TaNbRu3Co3 (P4mm)

The starting structure is that of TaRu3 (Pm-3m), with half of the Ta replaced by Nb and half of the Ru replaced by Co in one ordered arrangement.

Structure relaxed by r2SCAN in our DFT code. Relaxed separately: the hybrid HSE06 (our DFT code).

Computing times, on virtual CPUs of a shared AMD EPYC server
Method | k-points | One run
r2SCAN (our DFT code) | 10×10×5 | 90 s on 1 CPU
TM (VASP) | 10×10×5 | not given
rSCAN (VASP) | 10×10×5 | not given
HSE06 (our DFT code) | 8×8×4 | 88 s on 4 CPUs
One run is the wall time to compute the 8-atom cell from scratch, at fixed geometry with those k-points, plus any analysis of its bands, orbitals and charges, which differs between methods.

The properties listed below are for a state with no moment on Co. The resistivity is only the part that phonons cause in a perfect, ordered crystal, by the Boltzmann equation with harmonic phonons and no thermal expansion. In tests, half of 74 compounds measured 1.1 to 2 times r2SCAN's value, or 1.2 to 2.1 times PBEsol's, in part from their defects. A quarter measured more, carbides often several times as much, and a few about a third less than was computed. Spin-orbit coupling is left out, and can matter with Ta: in tests with Ta, W, Re, Ir and Pt, leaving it out put the resistivity 4 to 36% low. The mean over directions is the inverse of the mean conductivity, and is near a polycrystal's value. HSE06 tends to make a metal's bands too wide and its moments too large, so a GGA is often nearer to measurement.

data_TaNbRu3Co3
_symmetry_space_group_name_H-M 'P4mm'
_symmetry_Int_Tables_number 99
_cell_length_a 3.752
_cell_length_b 3.752
_cell_length_c 7.475
_cell_angle_alpha 90
_cell_angle_beta 90
_cell_angle_gamma 90
loop_
_atom_site_label
_atom_site_fract_x
_atom_site_fract_y
_atom_site_fract_z
Co1 0 0 0.7386
Co2 0 0.5 0.5065
Nb1 0.5 0.5 0.2592
Ru1 0 0 0.2678
Ru2 0 0.5 0.9917
Ta1 0.5 0.5 0.738

Method | Formation energy (eV/atom) | Volume per atom (Å³) | Resistivity from phonons at 300 K (mean over directions), in μΩ cm
r2SCAN | −0.083 | 13.15 | 25.8
HSE06 | 0.043 | 12.97 | n/a

It has no band gap in r2SCAN, and the states at the Fermi level are mainly Co d and Ru d. It has none in HSE06 either.

At 0 K, r2SCAN finds no imaginary vibration in a supercell of 256 atoms.